Relaxed structures: MoTe2

Sheets with different numbers of (0001) layers were taken from layered MoTe2, stacked as in the bulk. Each sheet stands free in vacuum, and its atoms and in-plane lattice relaxed.

MoTe2 (P63/mmc), relaxed in LDA (CP2K):
{"group": "P6_3/mmc", "cell": {"a": 3.514, "c": 13.902}, "sites": [["Mo", "2c", "1/3", "2/3", 0.25], ["Te", "4f", "1/3", "2/3", 0.6209]]}

A sheet of MoTe2 (P63/mmc), 1 layer, relaxed in LDA (CP2K):
3
Lattice="3.5081 0 0 -1.754 3.0381 0 0 0 16.6344" pbc="T T F"
Te 1.754 1.013 6.523
Mo 0 2.025 8.317
Te 1.754 1.013 10.112

A sheet of MoTe2 (P63/mmc), 2 layers, relaxed in LDA (CP2K):
6
Lattice="3.5111 0 0 -1.7555 3.0407 0 0 0 23.6837" pbc="T T F"
Te 1.756 1.014 6.58
Mo 0 2.027 8.373
Te 1.756 1.014 10.169
Te 0 2.027 13.515
Mo 1.756 1.014 15.311
Te 0 2.027 17.104

A sheet of MoTe2 (P63/mmc), 3 layers, relaxed in LDA (CP2K):
9
Lattice="3.512 0 0 -1.756 3.0415 0 0 0 30.733" pbc="T T F"
Te 1.756 1.014 6.629
Mo 0 2.028 8.422
Te 1.756 1.014 10.217
Te 0 2.028 13.571
Mo 1.756 1.014 15.366
Te 0 2.028 17.162
Te 1.756 1.014 20.516
Mo 0 2.028 22.311
Te 1.756 1.014 24.104
